Relaxed structures: C8H6Se2

Hydrostatic pressure was applied to C8H6Se2. The atoms and the lattice relaxed at each pressure.

C8H6Se2 (P21/c), relaxed in HSE06+D3 (VASP):
{"group": "P2_1/c", "cell": {"a": 9.425, "b": 5.841, "c": 8.045, "beta": 113.65}, "sites": [["C", "4e", 0.0786, 0.5165, 0.0639], ["C", "4e", 0.1388, 0.6899, 0.1869], ["C", "4e", 0.3002, 0.6769, 0.2937], ["C", "4e", 0.3723, 0.0066, 0.7583], ["H", "4e", 0.0678, 0.6719, 0.7014], ["H", "4e", 0.3604, 0.6965, 0.8962], ["H", "4e", 0.4929, 0.0539, 0.8229], ["Se", "4e", 0.2353, 0.1901, 0.5777]]}

C8H6Se2 (P21/c), relaxed in LDA (VASP):
{"group": "P2_1/c", "cell": {"a": 9.174, "b": 5.564, "c": 7.521, "beta": 112.74}, "sites": [["C", "4e", 0.0799, 0.5153, 0.0653], ["C", "4e", 0.144, 0.695, 0.1979], ["C", "4e", 0.3083, 0.6793, 0.3042], ["C", "4e", 0.3804, 0.0127, 0.7597], ["H", "4e", 0.0715, 0.6587, 0.7181], ["H", "4e", 0.3722, 0.6884, 0.9154], ["H", "4e", 0.4953, 0.566, 0.6764], ["Se", "4e", 0.2376, 0.2023, 0.5686]]}

C8H6Se2 (P21/c), at 1 GPa, relaxed in HSE06+D3 (VASP) (doubtful: two programs disagree under rVV10):
{"group": "P2_1/c", "cell": {"a": 9.279, "b": 5.67, "c": 7.681, "beta": 112.89}, "sites": [["C", "4e", 0.0795, 0.5164, 0.0648], ["C", "4e", 0.1415, 0.6966, 0.1902], ["C", "4e", 0.3045, 0.6823, 0.2976], ["C", "4e", 0.3758, 0.0087, 0.7597], ["H", "4e", 0.0706, 0.6592, 0.7052], ["H", "4e", 0.3663, 0.6864, 0.9025], ["H", "4e", 0.4972, 0.0589, 0.8247], ["Se", "4e", 0.2357, 0.199, 0.5762]]}

C8H6Se2 (P21/c), at 1 GPa, relaxed in rVV10 (our DFT code) (doubtful: two programs disagree under rVV10):
{"group": "P2_1/c", "cell": {"a": 9.273, "b": 5.582, "c": 7.576, "beta": 112.71}, "sites": [["C", "4e", 0.0796, 0.5158, 0.0649], ["C", "4e", 0.1442, 0.699, 0.1939], ["C", "4e", 0.3082, 0.6839, 0.3006], ["C", "4e", 0.3803, 0.0109, 0.7604], ["H", "4e", 0.0737, 0.6535, 0.7111], ["H", "4e", 0.3709, 0.6821, 0.9073], ["H", "4e", 0.4977, 0.5626, 0.6751], ["Se", "4e", 0.2376, 0.2081, 0.5717]]}

C8H6Se2 (P21/c), at 1 GPa, relaxed in r2SCAN+D3(BJ) (our DFT code) (doubtful: two programs disagree under rVV10):
{"group": "P2_1/c", "cell": {"a": 9.2, "b": 5.596, "c": 7.563, "beta": 112.89}, "sites": [["C", "4e", 0.08, 0.5167, 0.0651], ["C", "4e", 0.1436, 0.7002, 0.1926], ["C", "4e", 0.308, 0.6859, 0.3002], ["C", "4e", 0.3802, 0.0082, 0.7614], ["H", "4e", 0.0721, 0.6537, 0.7078], ["H", "4e", 0.371, 0.6808, 0.9061], ["H", "4e", 0.4974, 0.5592, 0.6732], ["Se", "4e", 0.238, 0.2027, 0.5751]]}

C8H6Se2 (P21/c), at 1 GPa, relaxed in LDA (VASP):
{"group": "P2_1/c", "cell": {"a": 9.172, "b": 5.392, "c": 7.36, "beta": 113.09}, "sites": [["C", "4e", 0.0805, 0.5151, 0.0658], ["C", "4e", 0.1471, 0.7017, 0.1997], ["C", "4e", 0.3121, 0.6848, 0.3055], ["C", "4e", 0.3821, 0.0149, 0.759], ["H", "4e", 0.0757, 0.6462, 0.7208], ["H", "4e", 0.3783, 0.678, 0.9178], ["H", "4e", 0.4934, 0.5707, 0.6775], ["Se", "4e", 0.2362, 0.2113, 0.5665]]}

C8H6Se2 (P21/c), at 2 GPa, relaxed in HSE06+D3 (VASP):
{"group": "P2_1/c", "cell": {"a": 9.217, "b": 5.507, "c": 7.534, "beta": 113.0}, "sites": [["C", "4e", 0.0803, 0.5164, 0.0655], ["C", "4e", 0.1435, 0.702, 0.1929], ["C", "4e", 0.308, 0.687, 0.3005], ["C", "4e", 0.3787, 0.0099, 0.7607], ["H", "4e", 0.0726, 0.6495, 0.7087], ["H", "4e", 0.3713, 0.678, 0.907], ["H", "4e", 0.499, 0.5621, 0.6744], ["Se", "4e", 0.2363, 0.2055, 0.5748]]}

C8H6Se2 (P21/c), at 2 GPa, relaxed in rVV10 (our DFT code):
{"group": "P2_1/c", "cell": {"a": 9.286, "b": 5.438, "c": 7.472, "beta": 113.3}, "sites": [["C", "4e", 0.0803, 0.5155, 0.0653], ["C", "4e", 0.1469, 0.7026, 0.1969], ["C", "4e", 0.3117, 0.6867, 0.3029], ["C", "4e", 0.3822, 0.0126, 0.7594], ["H", "4e", 0.0771, 0.6465, 0.716], ["H", "4e", 0.3765, 0.6766, 0.9114], ["H", "4e", 0.4954, 0.5657, 0.6771], ["Se", "4e", 0.2367, 0.2135, 0.5679]]}

C8H6Se2 (P21/c), at 2 GPa, relaxed in r2SCAN+D3(BJ) (our DFT code):
{"group": "P2_1/c", "cell": {"a": 9.163, "b": 5.462, "c": 7.443, "beta": 113.11}, "sites": [["C", "4e", 0.0806, 0.5166, 0.0657], ["C", "4e", 0.1454, 0.7043, 0.1953], ["C", "4e", 0.311, 0.6894, 0.3027], ["C", "4e", 0.3825, 0.0092, 0.7616], ["H", "4e", 0.074, 0.6462, 0.7114], ["H", "4e", 0.3756, 0.6744, 0.9101], ["H", "4e", 0.4945, 0.5617, 0.6733], ["Se", "4e", 0.2382, 0.2078, 0.5731]]}

C8H6Se2 (P21/c), at 2 GPa, relaxed in LDA (VASP):
{"group": "P2_1/c", "cell": {"a": 9.069, "b": 5.3, "c": 7.257, "beta": 112.79}, "sites": [["C", "4e", 0.081, 0.5154, 0.0665], ["C", "4e", 0.1473, 0.7064, 0.2006], ["C", "4e", 0.3136, 0.6896, 0.3075], ["C", "4e", 0.3844, 0.0144, 0.7615], ["H", "4e", 0.0747, 0.6382, 0.7202], ["H", "4e", 0.3801, 0.6698, 0.92], ["H", "4e", 0.49, 0.5713, 0.6738], ["Se", "4e", 0.238, 0.2157, 0.5684]]}

C8H6Se2 (P21/c), at 3 GPa, relaxed in HSE06+D3 (VASP):
{"group": "P2_1/c", "cell": {"a": 9.144, "b": 5.405, "c": 7.408, "beta": 112.96}, "sites": [["C", "4e", 0.0809, 0.5164, 0.0661], ["C", "4e", 0.1449, 0.7058, 0.195], ["C", "4e", 0.3106, 0.6904, 0.3029], ["C", "4e", 0.3811, 0.0105, 0.7616], ["H", "4e", 0.0736, 0.6427, 0.7109], ["H", "4e", 0.375, 0.672, 0.9106], ["H", "4e", 0.4958, 0.564, 0.6732], ["Se", "4e", 0.2372, 0.2098, 0.574]]}

C8H6Se2 (P21/c), at 3 GPa, relaxed in rVV10 (our DFT code):
{"group": "P2_1/c", "cell": {"a": 9.222, "b": 5.364, "c": 7.368, "beta": 113.18}, "sites": [["C", "4e", 0.0807, 0.5156, 0.0659], ["C", "4e", 0.1476, 0.7058, 0.1983], ["C", "4e", 0.3134, 0.6898, 0.3046], ["C", "4e", 0.3838, 0.0127, 0.7603], ["H", "4e", 0.0774, 0.641, 0.7171], ["H", "4e", 0.3789, 0.6713, 0.9138], ["H", "4e", 0.4932, 0.5667, 0.6759], ["Se", "4e", 0.2373, 0.2168, 0.5677]]}

C8H6Se2 (P21/c), at 3 GPa, relaxed in LDA (VASP):
{"group": "P2_1/c", "cell": {"a": 9.007, "b": 5.235, "c": 7.153, "beta": 112.58}, "sites": [["C", "4e", 0.0813, 0.5154, 0.0671], ["C", "4e", 0.1478, 0.7097, 0.2016], ["C", "4e", 0.315, 0.6928, 0.3089], ["C", "4e", 0.3859, 0.0144, 0.7624], ["H", "4e", 0.0746, 0.6326, 0.7207], ["H", "4e", 0.382, 0.6646, 0.9221], ["H", "4e", 0.488, 0.5721, 0.6726], ["Se", "4e", 0.2386, 0.219, 0.5685]]}

C8H6Se2 (P21/c), at 4 GPa, relaxed in HSE06+D3 (VASP):
{"group": "P2_1/c", "cell": {"a": 9.094, "b": 5.326, "c": 7.306, "beta": 112.92}, "sites": [["C", "4e", 0.0812, 0.5163, 0.0666], ["C", "4e", 0.1459, 0.7088, 0.1967], ["C", "4e", 0.3124, 0.693, 0.3048], ["C", "4e", 0.3827, 0.011, 0.7622], ["H", "4e", 0.0742, 0.6375, 0.7127], ["H", "4e", 0.3776, 0.6673, 0.9135], ["H", "4e", 0.4937, 0.5656, 0.6725], ["Se", "4e", 0.2377, 0.2133, 0.5731]]}

C8H6Se2 (P21/c), at 4 GPa, relaxed in rVV10 (our DFT code):
{"group": "P2_1/c", "cell": {"a": 9.163, "b": 5.308, "c": 7.276, "beta": 113.0}, "sites": [["C", "4e", 0.0809, 0.5155, 0.0663], ["C", "4e", 0.1481, 0.7084, 0.1993], ["C", "4e", 0.3146, 0.6923, 0.3059], ["C", "4e", 0.3851, 0.0127, 0.761], ["H", "4e", 0.0773, 0.6366, 0.7177], ["H", "4e", 0.3806, 0.6672, 0.9158], ["H", "4e", 0.4914, 0.5674, 0.6749], ["Se", "4e", 0.2379, 0.2195, 0.5677]]}

C8H6Se2 (P21/c), at 4 GPa, relaxed in r2SCAN+D3(BJ) (our DFT code):
{"group": "P2_1/c", "cell": {"a": 9.054, "b": 5.31, "c": 7.252, "beta": 112.93}, "sites": [["C", "4e", 0.0813, 0.5166, 0.0667], ["C", "4e", 0.147, 0.7102, 0.1982], ["C", "4e", 0.3143, 0.6949, 0.3061], ["C", "4e", 0.3855, 0.0099, 0.763], ["H", "4e", 0.0749, 0.6358, 0.7142], ["H", "4e", 0.3804, 0.665, 0.9151], ["H", "4e", 0.4904, 0.5642, 0.6717], ["Se", "4e", 0.2392, 0.2143, 0.5719]]}

C8H6Se2 (P21/c), at 4 GPa, relaxed in LDA (VASP):
{"group": "P2_1/c", "cell": {"a": 8.97, "b": 5.172, "c": 7.081, "beta": 112.57}, "sites": [["C", "4e", 0.0816, 0.5153, 0.0675], ["C", "4e", 0.1485, 0.7124, 0.2027], ["C", "4e", 0.3163, 0.6953, 0.31], ["C", "4e", 0.387, 0.0148, 0.7628], ["H", "4e", 0.0751, 0.6279, 0.7216], ["H", "4e", 0.3842, 0.6602, 0.9237], ["H", "4e", 0.4865, 0.5733, 0.6721], ["Se", "4e", 0.2388, 0.2222, 0.568]]}
